MgSc2Se (R-3m)

This crystal was built from MgSc2O (R-3m) by replacing O by Se.

Our DFT code relaxed the cell in r2SCAN, with our DFT code's soft PAW datasets, plane waves to 500 eV, Gaussian smearing of 0.1 eV. A copy was also relaxed with the hybrid HSE06 (our DFT code).

Computing times, on virtual CPUs of a shared AMD EPYC server
Method | k-points | One run
r2SCAN (our DFT code) | 13×13×13 | 64 s on 1 CPU
MS2 (VASP) | 13×13×13 | not given
HSE06 (our DFT code) | 11×11×11 | 66 s on 12 CPUs
HSE12s (our DFT code) | 11×11×11 | 56 s on 12 CPUs
One run is the wall time to compute the 4-atom cell from scratch, at fixed geometry with those k-points, plus any analysis of its bands, orbitals and charges, which differs between methods.

The plasma energy is the unscreened one, from the bands' slopes on the Fermi surface, which was sampled on a fine grid of its own, and not on the k-mesh. It is not the plasmon's energy, which is shifted by transitions between bands. Among metals that have been measured, Drude fits to optical data mostly come within 10% of such values for simple and noble metals. They are up to about 40% lower for transition metals and their compounds, and lower still for strongly correlated ones. The mean over directions is a root mean square. The resistivity is only the part that phonons cause in a perfect, ordered crystal, by the Boltzmann equation with harmonic phonons and no thermal expansion. In tests, half of 74 compounds measured 1.1 to 2 times r2SCAN's value, or 1.2 to 2.1 times PBEsol's, in part from their defects. A quarter measured more, carbides often several times as much, and a few about a third less than was computed. The mean over directions is the inverse of the mean conductivity, and is near a polycrystal's value. HSE06 tends to make a metal's bands too wide and its moments too large, so a GGA is often nearer to measurement.

The crystal is trigonal (R-3m). Its primitive cell in extended XYZ format, in Å:
4
Lattice="3.6141 0 0 -1.8071 -3.1299 0 0 2.0866 -8.1428" pbc="T T T"
Se 1.807 1.043 -4.071
Mg 0 0 0
Sc 1.807 -1.043 -2.413
Sc 0 0 -5.73

Method | Formation energy (eV/atom) | Volume per atom (Å³) | Resistivity from phonons at 300 K (mean over directions), in μΩ cm | Drude plasma energy (mean over directions), in eV
r2SCAN | −0.862 | 23.03 | 39.2 | 3.31
HSE06 | −0.850 | 22.90 | n/a | n/a

It has no band gap in r2SCAN, and the states at the Fermi level are mainly Sc d. It has none in HSE06 or HSE12s either.

At 0 K, r2SCAN finds no imaginary vibration in a supercell of 500 atoms.